Relaxed structures: Na4BrCl3

Biaxial strain was applied to Na4BrCl3 in the (001) plane. Positive strain is tensile. The atoms and the rest of the lattice relaxed, so that the only stress is the imposed one.

Na4BrCl3 (Pm-3m), +1.5% biaxial strain in the (001) plane, relaxed in PBEsol (GPAW):
{"group": "P4/mmm", "cell": {"a": 5.768, "c": 5.649}, "sites": [["Br", "1d", 0.5, 0.5, 0.5], ["Cl", "1b", 0, 0, 0.5], ["Cl", "2f", 0, 0.5, 0], ["Na", "1a", 0, 0, 0], ["Na", "1c", 0.5, 0.5, 0], ["Na", "2e", 0, 0.5, 0.5]]}

Na4BrCl3 (Pm-3m), +3% biaxial strain in the (001) plane, relaxed in PBEsol (GPAW):
{"group": "P4/mmm", "cell": {"a": 5.853, "c": 5.616}, "sites": [["Br", "1d", 0.5, 0.5, 0.5], ["Cl", "1b", 0, 0, 0.5], ["Cl", "2f", 0, 0.5, 0], ["Na", "1a", 0, 0, 0], ["Na", "1c", 0.5, 0.5, 0], ["Na", "2e", 0, 0.5, 0.5]]}

Na4BrCl3 (Pm-3m), +4.5% biaxial strain in the (001) plane, relaxed in PBEsol (GPAW):
{"group": "P4/mmm", "cell": {"a": 5.938, "c": 5.586}, "sites": [["Br", "1d", 0.5, 0.5, 0.5], ["Cl", "1b", 0, 0, 0.5], ["Cl", "2f", 0, 0.5, 0], ["Na", "1a", 0, 0, 0], ["Na", "1c", 0.5, 0.5, 0], ["Na", "2e", 0, 0.5, 0.5]]}

Na4BrCl3 (Pm-3m), +4.5% biaxial strain in the (001) plane, other dimensions held, relaxed in PBEsol (GPAW):
{"group": "P4/mmm", "cell": {"a": 5.938, "c": 5.683}, "sites": [["Br", "1d", 0.5, 0.5, 0.5], ["Cl", "1b", 0, 0, 0.5], ["Cl", "2f", 0, 0.5, 0], ["Na", "1a", 0, 0, 0], ["Na", "1c", 0.5, 0.5, 0], ["Na", "2e", 0, 0.5, 0.5]]}
